Relaxed structures: ZnGeN2

In ZnGeN2, one Zn atom in 8 was replaced by Cu, Ag or Au. All runs used one cell of 32 atoms, in which the atoms and the lattice relaxed.

Cu substituting for Zn in ZnGeN2 (Pna21), 1 in 8, spin-polarized, relaxed in r2SCAN:
32
Lattice="-5.3964 0.0021 -5.1687 5.4371 -0.001 -5.2114 0.0223 -6.4468 -5.1893" pbc="T T T"
N 0.575 -5.539 -13.548
Ge -0.355 -4.03 -12.97
N -3.009 -5.738 -11.107
N 2.37 -5.746 -11.142
N -0.276 -3.915 -11.105
Cu 0.456 -5.65 -10.42
Zn -2.186 -4.038 -10.376
Zn 3.183 -4.039 -10.396
Ge 0.463 -2.394 -10.37
N 0.387 -2.506 -8.51
N -2.322 -0.703 -8.508
N 3.265 -4.129 -8.354
N 0.531 -5.543 -8.341
N -2.157 -4.12 -8.34
Ge -3.091 -5.636 -7.785
Ge 2.31 -5.639 -7.805
Ge -0.387 -4.03 -7.785
Zn -3.124 -2.414 -7.77
Zn 2.293 -2.42 -7.794
Zn -0.413 -0.792 -7.775
N -0.346 -3.936 -5.92
N 2.216 -2.336 -5.755
N 4.906 -0.896 -5.766
N -3.202 -2.31 -5.732
N -0.471 -0.918 -5.731
Zn 0.476 -5.641 -5.204
Ge 0.449 -2.436 -5.182
Ge -2.256 -0.803 -5.176
Ge 3.132 -0.809 -5.202
N 0.371 -2.515 -3.324
N -2.342 -0.708 -3.321
Zn -0.438 -0.803 -2.595

Cu substituting for Zn in ZnGeN2 (Pna21), 1 in 8, spin-polarized, relaxed in PBEsol:
32
Lattice="-5.4005 0.0031 -5.1725 5.4331 -0.0003 -5.2068 0.0184 -6.4253 -5.1879" pbc="T T T"
N 0.56 -5.528 -13.556
Ge -0.369 -4.016 -12.968
N -3.026 -5.709 -11.102
N 2.355 -5.715 -11.128
N -0.295 -3.913 -11.099
Cu 0.465 -5.625 -10.396
Zn -2.192 -4.026 -10.373
Zn 3.174 -4.023 -10.389
Ge 0.456 -2.387 -10.371
N 0.386 -2.488 -8.505
N -2.32 -0.71 -8.503
N 3.253 -4.106 -8.359
N 0.523 -5.534 -8.349
N -2.17 -4.098 -8.348
Ge -3.102 -5.617 -7.785
Ge 2.303 -5.62 -7.801
Ge -0.396 -4.016 -7.786
Zn -3.134 -2.404 -7.769
Zn 2.284 -2.411 -7.791
Zn -0.421 -0.787 -7.772
N -0.359 -3.932 -5.915
N 2.217 -2.337 -5.762
N 4.906 -0.883 -5.771
N -3.201 -2.311 -5.742
N -0.469 -0.901 -5.743
Zn 0.473 -5.622 -5.2
Ge 0.445 -2.423 -5.182
Ge -2.255 -0.798 -5.178
Ge 3.129 -0.807 -5.198
N 0.374 -2.498 -3.319
N -2.338 -0.714 -3.316
Zn -0.443 -0.801 -2.594

Ag substituting for Zn in ZnGeN2 (Pna21), 1 in 8, spin-polarized, relaxed in r2SCAN:
32
Lattice="-5.4269 -0.0004 -5.2005 5.4571 0.0032 -5.2321 0.013 -6.5051 -5.2145" pbc="T T T"
N 0.573 -5.576 -13.596
Ge -0.377 -4.042 -13.061
N 2.513 -5.783 -11.241
N -0.386 -3.807 -11.222
N -3.008 -5.801 -11.146
Ag 0.372 -5.707 -10.472
Zn -2.222 -4.059 -10.426
Zn 3.191 -4.067 -10.446
Ge 0.446 -2.397 -10.419
N 0.383 -2.543 -8.555
N -2.351 -0.703 -8.559
N 3.265 -4.168 -8.399
N -2.166 -4.149 -8.389
N 0.526 -5.6 -8.226
Ge -3.088 -5.685 -7.846
Ge 2.332 -5.686 -7.815
Ge -0.398 -4.056 -7.796
Zn -3.15 -2.432 -7.817
Zn 2.293 -2.44 -7.831
Zn -0.426 -0.804 -7.845
N -0.339 -3.986 -5.928
N -3.246 -2.348 -5.768
N 2.214 -2.333 -5.787
N -0.566 -1.08 -5.838
N 4.94 -0.884 -5.761
Zn 0.481 -5.692 -5.23
Ge 0.449 -2.477 -5.211
Ge -2.295 -0.846 -5.208
Ge 3.155 -0.808 -5.227
N 0.373 -2.528 -3.355
N -2.349 -0.724 -3.351
Zn -0.448 -0.824 -2.584

Ag substituting for Zn in ZnGeN2 (Pna21), 1 in 8, spin-polarized, relaxed in PBEsol:
32
Lattice="-5.431 0.0008 -5.2033 5.4552 0.0024 -5.2284 0.0112 -6.4787 -5.2139" pbc="T T T"
N 0.56 -5.563 -13.606
Ge -0.388 -4.027 -13.057
N 2.502 -5.751 -11.232
N -0.399 -3.813 -11.214
N -3.027 -5.767 -11.14
Ag 0.41 -5.681 -10.448
Zn -2.226 -4.046 -10.424
Zn 3.186 -4.048 -10.44
Ge 0.441 -2.393 -10.421
N 0.384 -2.522 -8.55
N -2.349 -0.709 -8.553
N -2.179 -4.122 -8.396
N 3.255 -4.142 -8.406
N 0.518 -5.584 -8.234
Ge -3.099 -5.662 -7.85
Ge 2.326 -5.664 -7.811
Ge -0.409 -4.036 -7.797
Zn -3.16 -2.42 -7.816
Zn 2.286 -2.431 -7.828
Zn -0.432 -0.799 -7.842
N -0.353 -3.976 -5.923
N -3.244 -2.347 -5.779
N 2.215 -2.335 -5.795
N -0.56 -1.053 -5.847
N 4.941 -0.875 -5.77
Zn 0.479 -5.67 -5.226
Ge 0.446 -2.46 -5.211
Ge -2.292 -0.838 -5.21
Ge 3.154 -0.81 -5.225
N 0.376 -2.509 -3.348
N -2.346 -0.73 -3.346
Zn -0.454 -0.822 -2.583

Au substituting for Zn in ZnGeN2 (Pna21), 1 in 8, spin-polarized, relaxed in r2SCAN:
32
Lattice="-5.4402 -0.0059 -5.1742 5.4848 0.011 -5.2205 0.0124 -6.5218 -5.1942" pbc="T T T"
N 0.599 -5.584 -13.534
Ge -0.356 -4.05 -13.009
N 2.581 -5.778 -11.192
N -0.365 -3.807 -11.159
N -3.036 -5.822 -11.116
Au 0.213 -5.746 -10.469
Zn -2.235 -4.073 -10.389
Zn 3.226 -4.07 -10.414
Ge 0.475 -2.392 -10.374
N 0.4 -2.544 -8.514
N -2.336 -0.706 -8.523
N -2.168 -4.155 -8.355
N 3.296 -4.169 -8.365
N 0.536 -5.605 -8.251
Ge -3.081 -5.696 -7.787
Ge 2.359 -5.696 -7.809
Ge -0.399 -4.054 -7.773
Zn -3.148 -2.436 -7.783
Zn 2.315 -2.439 -7.8
Zn -0.411 -0.804 -7.816
N -0.312 -4.005 -5.911
N 2.233 -2.324 -5.763
N -0.579 -1.119 -5.793
N -3.251 -2.359 -5.736
N 4.975 -0.888 -5.748
Zn 0.476 -5.716 -5.209
Ge 0.473 -2.499 -5.19
Ge -2.314 -0.85 -5.182
Ge 3.178 -0.791 -5.221
N 0.381 -2.537 -3.334
N -2.36 -0.725 -3.329
Zn -0.453 -0.828 -2.576

Au substituting for Zn in ZnGeN2 (Pna21), 1 in 8, spin-polarized, relaxed in PBEsol:
32
Lattice="-5.4229 -0.0052 -5.1841 5.4672 0.015 -5.2303 0.0103 -6.5011 -5.2011" pbc="T T T"
N 0.587 -5.571 -13.585
Ge -0.357 -4.033 -13.038
N 2.51 -5.754 -11.2
N -0.355 -3.79 -11.18
N -3.023 -5.792 -11.124
Au 0.199 -5.709 -10.525
Zn -2.213 -4.065 -10.397
Zn 3.206 -4.057 -10.426
Ge 0.477 -2.368 -10.387
N 0.403 -2.524 -8.522
N -2.325 -0.71 -8.531
N -2.169 -4.134 -8.369
N 3.275 -4.145 -8.386
N 0.527 -5.598 -8.26
Ge -3.082 -5.68 -7.808
Ge 2.339 -5.675 -7.818
Ge -0.394 -4.048 -7.785
Zn -3.137 -2.425 -7.788
Zn 2.308 -2.429 -7.809
Zn -0.41 -0.795 -7.823
N -0.334 -3.999 -5.913
N -3.229 -2.354 -5.751
N 2.238 -2.336 -5.779
N -0.551 -1.105 -5.812
N 4.954 -0.866 -5.769
Zn 0.477 -5.694 -5.221
Ge 0.476 -2.499 -5.193
Ge -2.29 -0.843 -5.186
Ge 3.16 -0.79 -5.224
N 0.388 -2.519 -3.333
N -2.343 -0.734 -3.325
Zn -0.442 -0.819 -2.581
